Relaxed structures: Sb2S3

In Sb2S3, one S atom in 18 (3-fold site) was replaced by As or Bi. All runs used one cell of 30 atoms, in which the atoms and the lattice relaxed.

Sb2S3 (C2/m), relaxed in LDA (CP2K) (doubtful: it relaxed to a cell whose proportions differ from the given one's by over 8%):
{"group": "C2/m", "cell": {"a": 14.061, "b": 3.787, "c": 8.64, "beta": 95.53}, "sites": [["S", "4i", 0.0666, 0.5, 0.3621], ["S", "4i", 0.145, 0.5, 0.9948], ["S", "4i", 0.162, 0, 0.6394], ["Sb", "4i", 0.0173, 0, 0.7918], ["Sb", "4i", 0.2364, 0, 0.2015]]}

As substituting for S (3-fold site) in Sb2S3 (C2/m), 1 in 18, relaxed in r2SCAN+D3(BJ) (our DFT code) (doubtful):
30
Lattice="0.8938 0.2423 -9.0725 -5.4754 -7.3922 0.0093 -8.4593 3.6146 0.0093" pbc="T T T"
S -8.114 -2.2 -9.022
S -3.994 -1.083 -9.045
S -7.077 -5.909 -8.921
S -9.093 1.525 -8.921
Sb -9.863 -2.674 -7.391
Sb -2.361 -2.618 -7.291
Sb 0.431 0.117 -7.274
Sb -3.36 1.067 -7.291
Sb -6.001 -3.591 -7.187
Sb -6.993 0.068 -7.187
S -8.089 -4.145 -5.952
S -9.075 -0.508 -5.952
S -4.535 -5.17 -5.905
S -5.529 -1.499 -5.875
S -1.598 -0.433 -5.922
S -6.526 2.171 -5.905
As -11.403 -3.091 -3.349
S -6.553 -5.683 -3.18
S -7.505 -2.035 -3.153
S -8.526 1.595 -3.18
S -3.979 -3.02 -3.039
S -4.96 0.597 -3.039
Sb -13.524 -3.666 -1.909
Sb -9.724 -4.563 -1.832
Sb -6.093 -3.629 -1.824
Sb -10.697 -0.973 -1.832
Sb -7.091 0.055 -1.824
Sb -3.155 -0.855 -1.624
S -3.873 -4.979 -0.026
S -5.857 2.341 -0.026

As substituting for S (3-fold site) in Sb2S3 (C2/m), 1 in 18, relaxed in PBE+D3(BJ) (our DFT code):
30
Lattice="0.7855 0.2129 -8.716 -5.3133 -7.3524 -0.0633 -8.2993 3.6621 -0.0633" pbc="T T T"
S -6.965 -5.865 -8.666
S -7.986 -2.165 -8.731
S -8.973 1.544 -8.666
Sb -9.794 -2.655 -7.098
Sb -5.963 -3.586 -6.984
Sb -2.468 -2.643 -6.972
Sb -6.958 0.083 -6.984
Sb 0.324 0.088 -7
Sb -3.465 1.034 -6.972
S -4.443 -5.151 -5.676
S -8.039 -4.131 -5.669
S -5.441 -1.475 -5.672
S -9.024 -0.495 -5.669
S -6.436 2.201 -5.676
S -1.706 -0.462 -5.59
As -11.09 -3.007 -3.497
S -6.42 -5.654 -3.169
S -8.396 1.637 -3.169
S -3.816 -2.981 -3.109
S -7.365 -1.997 -3.149
S -4.799 0.645 -3.109
Sb -13.174 -3.571 -1.959
Sb -9.402 -4.476 -1.941
Sb -10.375 -0.886 -1.941
Sb -5.91 -3.584 -1.805
Sb -6.911 0.108 -1.805
Sb -3.014 -0.817 -1.711
S -3.8 -4.964 -0.097
S -4.806 -1.303 -0.056
S -5.787 2.365 -0.097

As substituting for S (3-fold site) in Sb2S3 (C2/m), 1 in 18, relaxed in LDA (CP2K):
30
Lattice="0.7884 0.2137 -8.4569 -5.3287 -7.3304 -0.0621 -8.3014 3.6353 -0.0621" pbc="T T T"
S -7.996 -2.168 -8.471
S -6.991 -5.848 -8.421
S -8.987 1.516 -8.421
Sb -5.989 -3.585 -6.765
Sb -9.804 -2.658 -6.832
Sb -6.979 0.069 -6.765
Sb 0.311 0.084 -6.773
Sb -2.478 -2.637 -6.725
Sb -3.47 1.024 -6.725
S -4.443 -5.134 -5.461
S -5.437 -1.474 -5.468
S -6.428 2.187 -5.461
S -8.048 -4.124 -5.417
S -9.029 -0.505 -5.417
S -1.707 -0.463 -5.341
As -11.112 -3.012 -3.455
S -6.44 -5.644 -3.122
S -3.819 -2.975 -3.101
S -7.381 -2.001 -3.109
S -4.799 0.638 -3.101
S -8.409 1.619 -3.122
Sb -9.416 -4.471 -1.926
Sb -13.177 -3.572 -1.918
Sb -10.385 -0.897 -1.926
Sb -5.902 -3.572 -1.778
Sb -6.899 0.102 -1.778
Sb -3.016 -0.817 -1.705
S -3.807 -4.948 -0.084
S -5.785 2.347 -0.084
S -4.806 -1.303 -0.045

Bi substituting for S (3-fold site) in Sb2S3 (C2/m), 1 in 18, relaxed in r2SCAN+D3(BJ) (our DFT code) (doubtful):
30
Lattice="0.968 0.2624 -9.3486 -5.3474 -7.3953 0.08 -8.3503 3.6819 0.08" pbc="T T T"
S -3.869 -1.049 -9.265
S -6.814 -5.868 -9.057
S -7.812 -2.118 -9.14
S -8.844 1.623 -9.057
Sb -9.615 -2.607 -7.575
Sb -2.241 -2.598 -7.519
Sb 0.547 0.148 -7.456
Sb -3.246 1.11 -7.519
Sb -5.783 -3.523 -7.313
Sb -6.77 0.12 -7.313
S -7.877 -4.104 -6.105
S -8.871 -0.436 -6.105
S -1.513 -0.41 -6.142
S -4.324 -5.142 -5.993
S -5.334 -1.446 -5.982
S -6.329 2.254 -5.993
Bi -11.071 -3.001 -3.659
S -6.509 -5.649 -3.203
S -7.369 -1.998 -3.191
S -8.471 1.587 -3.203
S -3.865 -2.986 -2.975
S -4.844 0.624 -2.975
Sb -13.356 -3.621 -1.913
Sb -6.036 -3.618 -1.82
Sb -7.036 0.074 -1.82
Sb -9.485 -4.605 -1.67
Sb -10.512 -0.816 -1.67
Sb -3.096 -0.839 -1.552
S -3.812 -5.005 0.001
S -5.818 2.394 0.001

Bi substituting for S (3-fold site) in Sb2S3 (C2/m), 1 in 18, relaxed in PBE+D3(BJ) (our DFT code):
30
Lattice="0.8561 0.2321 -8.9881 -5.2175 -7.369 0.003 -8.225 3.7248 0.003" pbc="T T T"
S -7.746 -2.1 -8.879
S -6.746 -5.847 -8.796
S -8.775 1.639 -8.796
Sb -9.606 -2.604 -7.305
Sb -2.365 -2.629 -7.194
Sb 0.406 0.11 -7.195
Sb -3.369 1.074 -7.194
Sb -5.798 -3.527 -7.133
Sb -6.785 0.116 -7.133
S -4.289 -5.129 -5.79
S -7.877 -4.097 -5.839
S -5.294 -1.435 -5.794
S -8.868 -0.443 -5.839
S -1.635 -0.443 -5.797
S -6.292 2.26 -5.79
Bi -10.811 -2.931 -3.767
S -6.379 -5.635 -3.177
S -7.261 -1.968 -3.185
S -8.352 1.642 -3.177
S -3.726 -2.952 -3.047
S -4.707 0.666 -3.047
Sb -13.062 -3.541 -1.923
Sb -9.206 -4.538 -1.773
Sb -5.872 -3.574 -1.8
Sb -10.237 -0.733 -1.773
Sb -6.873 0.119 -1.8
Sb -2.98 -0.808 -1.648
S -3.761 -4.986 -0.069
S -5.765 2.404 -0.069
S -4.769 -1.293 0

Bi substituting for S (3-fold site) in Sb2S3 (C2/m), 1 in 18, relaxed in LDA (CP2K):
30
Lattice="0.8444 0.2289 -8.6988 -5.2471 -7.3586 -0.0114 -8.2453 3.7008 -0.0114" pbc="T T T"
S -3.937 -1.067 -8.699
S -7.814 -2.118 -8.637
S -6.807 -5.855 -8.528
S -8.832 1.615 -8.528
Sb -9.666 -2.62 -7.045
Sb -5.87 -3.538 -6.912
Sb -2.404 -2.637 -6.915
Sb -6.853 0.089 -6.912
Sb 0.357 0.097 -6.944
Sb -3.407 1.061 -6.915
S -4.329 -5.108 -5.594
S -7.935 -4.096 -5.587
S -5.326 -1.444 -5.589
S -8.917 -0.473 -5.587
S -6.316 2.222 -5.594
S -1.665 -0.451 -5.516
Bi -10.866 -2.946 -3.652
S -7.282 -1.974 -3.16
S -6.388 -5.634 -3.149
S -3.724 -2.946 -3.055
S -4.702 0.662 -3.055
S -8.359 1.637 -3.149
Sb -13.117 -3.556 -1.882
Sb -9.218 -4.541 -1.765
Sb -5.858 -3.561 -1.795
Sb -10.249 -0.736 -1.765
Sb -6.855 0.115 -1.795
Sb -3.002 -0.814 -1.657
S -3.773 -4.962 -0.069
S -5.762 2.377 -0.069
